Relaxed structures: BaCaHf2O6

In BaCaHf2O6, every Hf atom was replaced by Zr or Pb. Each began in the structure of BaCaHf2O6, and the atoms and the lattice relaxed within its symmetry.

BaCaZr2O6 (P4/mmm), unstable to distortion according to a learned potential, relaxed in PBEsol (VASP):
{"group": "P4/mmm", "cell": {"a": 5.866, "c": 4.142}, "sites": [["Ba", "1c", 0.5, 0.5, 0], ["Ca", "1a", 0, 0, 0], ["O", "2f", 0, 0.5, 0], ["O", "4k", 0.2456, 0.2456, 0.5], ["Zr", "2e", 0, 0.5, 0.5]]}

BaCaPb2O6 (P4/mmm), unstable to distortion according to a learned potential, relaxed in PBEsol (VASP):
{"group": "P4/mmm", "cell": {"a": 6.003, "c": 4.236}, "sites": [["Ba", "1c", 0.5, 0.5, 0], ["Ca", "1a", 0, 0, 0], ["O", "2f", 0, 0.5, 0], ["O", "4k", 0.2422, 0.2422, 0.5], ["Pb", "2e", 0, 0.5, 0.5]]}

BaCaPb2O6 (P4/mmm), held on the lattice of BaCaHf2O6, relaxed in PBEsol (VASP):
{"group": "P4/mmm", "cell": {"a": 5.813, "c": 4.105}, "sites": [["Ba", "1c", 0.5, 0.5, 0], ["Ca", "1a", 0, 0, 0], ["O", "2f", 0, 0.5, 0], ["O", "4k", 0.2401, 0.2401, 0.5], ["Pb", "2e", 0, 0.5, 0.5]]}
